Crystal record: Ba2FeO5 (I4mm)

Ba2FeO5 was derived from Ba2RuO5 (I4mm) by replacing Ru by Fe.

We optimised the atoms and lattice with plane-wave r2SCAN in VASP, keeping the symmetry. For comparison we relaxed it with PBEsol (Quantum ESPRESSO).

Computing times, on virtual CPUs of a shared Intel Xeon server
Method | k-points | One run
r2SCAN (VASP) | 8×8×8 | not given
r2SCAN (GPAW) | 8×8×8 | 8.2 min on 8 CPUs
PBEsol (Quantum ESPRESSO) | 8×8×8 | not given
revTPSS (VASP) | 8×8×8 | not given
One run is the wall time to compute the 8-atom cell from scratch, at fixed geometry with those k-points, plus any analysis of its bands, orbitals and charges, which differs between methods.

r2SCAN tends to overstate a metal's moments. r2SCAN often misses the gap of magnetic compounds like this one. Bulk Ba2FeO5 was computed with parallel spins. At its relaxed geometry under PBEsol, one antiparallel start ends within 15 meV per magnetic atom, so the true order is left open. That test may not hold for r2SCAN, which finds much larger moments.

The crystal is tetragonal (I4mm). Its primitive cell in JSON:
{"lattice_angstrom": [[-2.9591, 2.9591, 3.7341], [2.9591, -2.9591, 3.7341], [2.9591, 2.9591, -3.7341]], "species": ["O", "O", "O", "O", "O", "Fe", "Ba", "Ba"], "fractional": [[0.003, 0.003, 0.0], [0.9363, 0.5181, 0.0], [0.9363, 0.9363, 0.4183], [0.5181, 0.9363, 0.0], [0.5181, 0.5181, 0.5817], [0.7804, 0.7804, 0.0], [0.4968, 0.9968, 0.5], [0.9968, 0.4968, 0.5]]}

Formation energy (eV/atom): r2SCAN gives −2.080, PBEsol gives −1.983
Spin moment per atom (μB): r2SCAN gives 0.26, PBEsol gives 0.25
Volume per atom (Å³): r2SCAN gives 16.35, PBEsol gives 15.98

It has no band gap in r2SCAN, and the states at the Fermi level are mainly O p and Fe d. The machine-learned potential PET-OMat-S disagrees on the volume per atom, giving 17.55 Å³. The hybrid HSE06 in the program VASP has no result, as it failed a test of convergence. PBEsol+DMFT in the program w2dynamics has no result, as its self-consistent loop didn't settle.

At 0 K, the machine-learned potential PET-OMat-S finds no imaginary vibration in a supercell of 64 atoms.